Trigonal BaRh2As from first principles

BaRh2As was built from BaRh2Sb (R-3m) by replacing Sb by As.

Method
r2SCAN: meta-GGA DFT (our DFT code), gave the structure
HSE06: hybrid DFT (our DFT code), relaxed for itself

Computing times, on virtual CPUs of a shared AMD EPYC server
Method | k-points | One run
r2SCAN (our DFT code) | 9×9×9 | 46 s on 1 CPU
r2SCAN+rVV10 (VASP) | 9×9×9 | not given
HSE06 (our DFT code) | 7×7×7 | 32 s on 4 CPUs
PBEsol+DMFT (w2dynamics) | 10×10×10 | not given
One run is the wall time to compute the 4-atom cell from scratch, at fixed geometry with those k-points, plus any analysis of its bands, orbitals and charges, which differs between methods. DMFT's k-points and times are for primitive cells, which can have fewer atoms, and one run covers its bands and all the iterations of its loop.

The plasma energy is the unscreened one, from the bands' slopes on the Fermi surface, which was sampled on a fine grid of its own, and not on the k-mesh. It is not the plasmon's energy, which is shifted by transitions between bands. Among metals that have been measured, Drude fits to optical data mostly come within 10% of such values for simple and noble metals. They are up to about 40% lower for transition metals and their compounds, and lower still for strongly correlated ones. The mean over directions is a root mean square, and can be far from the value in any one direction: here the values in the basal plane and along c differ by a factor of up to 2.2. The resistivity is only the part that phonons cause in a perfect, ordered crystal, by the Boltzmann equation with harmonic phonons and no thermal expansion. In tests, half of 74 compounds measured 1.1 to 2 times r2SCAN's value, or 1.2 to 2.1 times PBEsol's, in part from their defects. A quarter measured more, carbides often several times as much, and a few about a third less than was computed. The mean over directions is the inverse of the mean conductivity, and is near a polycrystal's value. HSE06 tends to make a metal's bands too wide and its moments too large, so a GGA is often nearer to measurement.

Structure
The crystal is trigonal (R-3m). Its primitive cell in extended XYZ format, in Å:
4
Lattice="2.146 3.7171 0 -2.146 3.7171 0 0 -2.478 5.576" pbc="T T T"
Rh 0 0 3.271
Rh 0 4.956 2.305
As 0 2.478 2.788
Ba 0 0 0

Properties
Method | Formation energy (eV/atom) | Volume per atom (Å³) | Resistivity from phonons at 300 K (mean over directions), in μΩ cm | Drude plasma energy (mean over directions), in eV
r2SCAN | −0.646 | 22.24 | 37.9 | 3.67
HSE06 | −0.771 | 21.98 | n/a | n/a

It has no band gap in r2SCAN. It has none in HSE06 either. Dynamical mean-field theory (PBEsol+DMFT in w2dynamics; U = 4.5 eV and J = 0.67 eV on Rh d; a static U of 2 eV on As p) describes the paramagnet at 600 K. Such results depend on U and J, and some true Mott insulators stay metals. The paramagnet is a Fermi liquid. It has a mass enhancement of 1.1 and no large unscreened d moment.

Stability
At 0 K, r2SCAN finds no imaginary vibration in a supercell of 256 atoms.